Tetragonal ZrTiMoPd from first principles

This crystal was derived from HfTiMoPd (P4mm) by replacing Hf by Zr.

VASP relaxed the cell in r2SCAN, with PBE PAW potentials (Ti_sv, Zr_sv, Mo_sv, Pd), a 450 eV cutoff, Gaussian smearing of 0.1 eV. That geometry also served for the hybrid HSE06 (VASP) and RPA@r2SCAN (VASP). A copy was also relaxed with PBEsol (VASP).

Computing times, on virtual CPUs of a shared Intel Xeon server
Method | k-points | One run
r2SCAN (VASP) | 11×11×6 | not given
r2SCAN (GPAW) | 11×11×6 | 3.1 min on 4 CPUs
PBEsol (VASP) | 11×11×6 | not given
mBEEF (VASP) | 11×11×6 | not given
HSE06 (VASP) | 10×10×6 | not given
RPA@r2SCAN (VASP) | n/a | not given
One run is the wall time to compute the 4-atom cell from scratch, at fixed geometry with those k-points, plus any analysis of its bands, orbitals and charges, which differs between methods. HSE06 (VASP) takes its exact exchange from every second k-point along each axis. The RPA's time for a cell covers about twenty starts of its program, on the primitive cell and several k-meshes, which count as one run.

The RPA's numerical error is about 5 meV per atom in a crystal with a clear gap and 15 in one without, or at times three times that, so it doesn't resolve smaller differences. The Fermi velocity is from interpolated bands, which at times puts it 10 to 20% too low. HSE06 tends to make a metal's bands too wide and its moments too large, so a GGA is often nearer to measurement. The density of states is a broadened average over interpolated bands, and can be 20% or more from the value at the Fermi level itself.

{"space_group": "P4mm (No. 99)", "abc_angstrom": [3.265, 3.265, 6.423], "angles": [90, 90, 90], "sites": [["Ti", "1a", 0, 0, 0.4793], ["Mo", "1b", 0.5, 0.5, 0.2575], ["Pd", "1b", 0.5, 0.5, 0.7326], ["Zr", "1a", 0, 0, 0.999]]}

Method | Formation energy (eV/atom) | Volume per atom (Å³) | Density of states at E_F (states/eV per atom) | Mean Fermi velocity (10⁵ m/s)
r2SCAN | −0.410 | 17.12 | 0.63 | 3.7
HSE06 | n/a | n/a | 0.47 | 5.0
PBEsol | −0.407 | 16.64 | 0.66 | 3.5
RPA@r2SCAN | −0.385 | n/a | n/a | n/a

It has no band gap in r2SCAN, and the states at the Fermi level are mainly Mo d and Ti d. It has none in HSE06 either.

At 0 K, the machine-learned potential PET-OMat-S finds no imaginary vibration in a supercell of 16 atoms.